Crystal record: Ga3AlPSb3 (Cm)

The starting structure is that of GaSb (F-43m), with 1/4 of the Sb replaced by P and 1/4 of the Ga replaced by Al in one ordered arrangement.

Method
Structure relaxed by PBE in the program VASP. Relaxed separately: the machine-learned potential PET-OMat-S.

Computing times, on virtual CPUs of a shared server
Method | k-points | One run
PBE (VASP) | 6×6×3 | not given
rSCAN (GPAW) | 6×6×3 | 9.7 min on 4 CPUs
HSE06 (VASP) | 3×3×2 | not given
PET-OMat-S | n/a | under 1 s on 1 CPU
One run is the wall time to compute the 8-atom cell from scratch, at fixed geometry with those k-points, plus any analysis of its bands, orbitals and charges, which differs between methods.

The formation energy's elemental references include orthorhombic P.

Properties
Property | PBE | PET-OMat-S
Formation energy (eV/atom) | −0.195 | −0.188
Bulk modulus (GPa) | 50 | 51

Stability
At 0 K, PBE finds no imaginary vibration at the zone centre.

Structure
The crystal is monoclinic, Cm (No. 8), with a = 14.147 Å, b = 4.279 Å, c = 7.395 Å, β = 100.0°. Its sites are Al 2a (0.4952, 0, 0.523); P 2a (0.4384, 0, 0.813); Ga 2a (0.9934, 0, 0.977), 2a (0.2661, 0, 0.752), 2a (0.7452, 0, 0.250); Sb 2a (0.9367, 0, 0.312), 2a (0.1859, 0, 0.052), 2a (0.6892, 0, 0.571). Al has 1 P at 2.42 and 3 Sb at 2.69 to 2.70 Å.